Relaxed structures: Ba2TiVS6

In Ba2TiVS6, every Ti atom was replaced by Si or Hf. Each began in the structure of Ba2TiVS6, and the atoms and the lattice relaxed within its symmetry.

Ba2TiVS6 (P-3m1), unstable to distortion according to a learned potential, relaxed in PBE (SIESTA):
{"group": "P-3m1", "cell": {"a": 6.809, "c": 5.685}, "sites": [["Ba", "2d", "1/3", "2/3", 0.7543], ["S", "6i", 0.1658, 0.3315, 0.2435], ["Ti", "1b", 0, 0, 0.5], ["V", "1a", 0, 0, 0]]}

Ba2SiVS6 (P-3m1), spin-polarized, unstable to distortion according to a learned potential, relaxed in PBE (SIESTA):
{"group": "P-3m1", "cell": {"a": 6.76, "c": 5.741}, "sites": [["Ba", "2d", "1/3", "2/3", 0.7416], ["S", "6i", 0.1613, 0.3226, 0.2598], ["Si", "1b", 0, 0, 0.5], ["V", "1a", 0, 0, 0]]}

Ba2HfVS6 (P-3m1), spin-polarized, unstable to distortion according to a learned potential, relaxed in PBE (SIESTA):
{"group": "P-3m1", "cell": {"a": 6.851, "c": 5.902}, "sites": [["Ba", "2d", "1/3", "2/3", 0.7687], ["Hf", "1b", 0, 0, 0.5], ["S", "6i", 0.1673, 0.3345, 0.2351], ["V", "1a", 0, 0, 0]]}

Ba2SiVS6 (P-3m1), held on the lattice of Ba2TiVS6, spin-polarized, relaxed in PBEsol (GPAW):
{"group": "P-3m1", "cell": {"a": 6.661, "c": 5.574}, "sites": [["Ba", "2d", "1/3", "2/3", 0.7453], ["S", "6i", 0.1627, 0.3254, 0.2605], ["Si", "1b", 0, 0, 0.5], ["V", "1a", 0, 0, 0]]}

Ba2SiVS6 (P-3m1), held on the lattice of Ba2TiVS6, spin-polarized, relaxed in PBE (SIESTA):
{"group": "P-3m1", "cell": {"a": 6.809, "c": 5.685}, "sites": [["Ba", "2d", "1/3", "2/3", 0.743], ["S", "6i", 0.1609, 0.3217, 0.2599], ["Si", "1b", 0, 0, 0.5], ["V", "1a", 0, 0, 0]]}
